Relaxed structures: Na4Li2MnCl8

In Na4Li2MnCl8, one Cl atom in 16 (next to 2 Li and 4 Na) was replaced by S, Se or Br. All runs used one cell of 30 atoms, in which the atoms and the lattice relaxed.

S substituting for Cl (next to 2 Li and 4 Na) in Na4Li2MnCl8 (I4/mmm), 1 in 16, spin-polarized, relaxed in PBE:
{"group": "P-4m2", "cell": {"a": 7.86, "c": 11.08}, "sites": [["Cl", "1a", 0, 0, 0], ["Cl", "1b", 0.5, 0.5, 0], ["Cl", "1c", 0.5, 0.5, 0.5], ["Cl", "2g", 0, 0.5, 0.0276], ["Cl", "2g", 0, 0.5, 0.4703], ["Cl", "8l", 0.2334, 0.2752, 0.2489], ["Li", "2e", 0, 0, 0.2805], ["Li", "2f", 0.5, 0.5, 0.2489], ["Mn", "2g", 0, 0.5, 0.2497], ["Na", "4h", 0.2475, 0.2475, 0], ["Na", "4i", 0.2486, 0.2486, 0.5], ["S", "1d", 0, 0, 0.5]]}

Se substituting for Cl (next to 2 Li and 4 Na) in Na4Li2MnCl8 (I4/mmm), 1 in 16, spin-polarized, relaxed in PBE:
{"group": "P-4m2", "cell": {"a": 7.903, "c": 11.074}, "sites": [["Cl", "1a", 0, 0, 0], ["Cl", "1b", 0.5, 0.5, 0], ["Cl", "1c", 0.5, 0.5, 0.5], ["Cl", "2g", 0, 0.5, 0.0233], ["Cl", "2g", 0, 0.5, 0.473], ["Cl", "8l", 0.2331, 0.2758, 0.2478], ["Li", "2e", 0, 0, 0.2632], ["Li", "2f", 0.5, 0.5, 0.2409], ["Mn", "2g", 0, 0.5, 0.2488], ["Na", "4h", 0.2483, 0.2483, 0], ["Na", "4i", 0.256, 0.256, 0.5], ["Se", "1d", 0, 0, 0.5]]}

Br substituting for Cl (next to 2 Li and 4 Na) in Na4Li2MnCl8 (I4/mmm), 1 in 16, spin-polarized, relaxed in PBE:
{"group": "P-4m2", "cell": {"a": 7.882, "c": 11.082}, "sites": [["Br", "1d", 0, 0, 0.5], ["Cl", "1a", 0, 0, 0], ["Cl", "1b", 0.5, 0.5, 0], ["Cl", "1c", 0.5, 0.5, 0.5], ["Cl", "2g", 0, 0.5, 0.0197], ["Cl", "2g", 0, 0.5, 0.4778], ["Cl", "8l", 0.2324, 0.2705, 0.2485], ["Li", "2e", 0, 0, 0.2436], ["Li", "2f", 0.5, 0.5, 0.2428], ["Mn", "2g", 0, 0.5, 0.2492], ["Na", "4h", 0.2503, 0.2503, 0], ["Na", "4i", 0.2559, 0.2559, 0.5]]}
